Crystal record: Hf2PS2 (R-3m)

This crystal was built from Hf2PSe2 (R-3m) by replacing Se by S.

Our DFT code relaxed the cell in r2SCAN+D3(BJ), with our DFT code's soft PAW datasets, plane waves to 500 eV, Gaussian smearing of 0.1 eV. That geometry also served for RPA@r2SCAN (VASP). A copy was also relaxed with the hybrid HSE06+D3(BJ) (our DFT code) and rVV10 (our DFT code).

Computing times, on virtual CPUs of a shared AMD EPYC server
Method | k-points | One run
r2SCAN+D3(BJ) (our DFT code) | 11×11×11 | 61 s on 1 CPU
rVV10 (our DFT code) | 11×11×11 | 40 s on 1 CPU
HISS+SOC (our DFT code) | 9×9×9 | 2.4 min on 16 CPUs
HSE06+D3(BJ) (our DFT code) | 9×9×9 | 36 s on 8 CPUs
RPA@r2SCAN (VASP) | n/a | not given
One run is the wall time to compute the 5-atom cell from scratch, at fixed geometry with those k-points, plus any analysis of its bands, orbitals and charges, which differs between methods. The RPA's time for a cell covers about twenty starts of its program, on the primitive cell and several k-meshes, which count as one run.

The formation energy's elemental references include orthorhombic P and the S8 molecule. The RPA's numerical error is about 5 meV per atom in a crystal with a clear gap and 15 in one without, or at times three times that, so it doesn't resolve smaller differences. HSE06+D3(BJ) (our DFT code): In tests on layered crystals, this functional made a layer's own lattice about 1% too small, and put the layers about 3% too close. HSE06+D3(BJ) tends to make a metal's bands too wide and its moments too large, so a GGA is often nearer to measurement. The density of states is a broadened average over interpolated bands, and can be 20% or more from the value at the Fermi level itself.

Property | r2SCAN+D3(BJ) | HSE06+D3(BJ) | rVV10 | RPA@r2SCAN
Formation energy (eV/atom) | −1.686 | −1.694 | −1.473 | −1.582
Volume per atom (Å³) | 20.32 | 19.41 | 20.87 | n/a
Bulk modulus (GPa) | n/a | n/a | 54 | n/a
Density of states at E_F (states/eV per atom) | 0.30 | 0.25 | 0.34 | n/a
Shear modulus (GPa) | n/a | n/a | 31 | n/a
Highest phonon at Γ (cm⁻¹) | 395 | 413 | 372 | n/a

It has no band gap in r2SCAN+D3(BJ), and the states at the Fermi level are mainly Hf d. It has none in HISS+SOC or HSE06+D3(BJ) either.

At 0 K, r2SCAN+D3(BJ) finds no imaginary vibration at the zone centre.

The crystal is trigonal (R-3m). Its primitive cell in POSCAR format:
Hf2PS2
1.0
3.6336 0 0
-1.8168 -3.1468 0
0 2.0978 -8.8866
P S Hf
1 2 2
Direct
0 0 0
0.7781 0.5561 0.3342
0.2219 0.4439 0.6658
0.6088 0.2176 0.8263
0.3912 0.7824 0.1737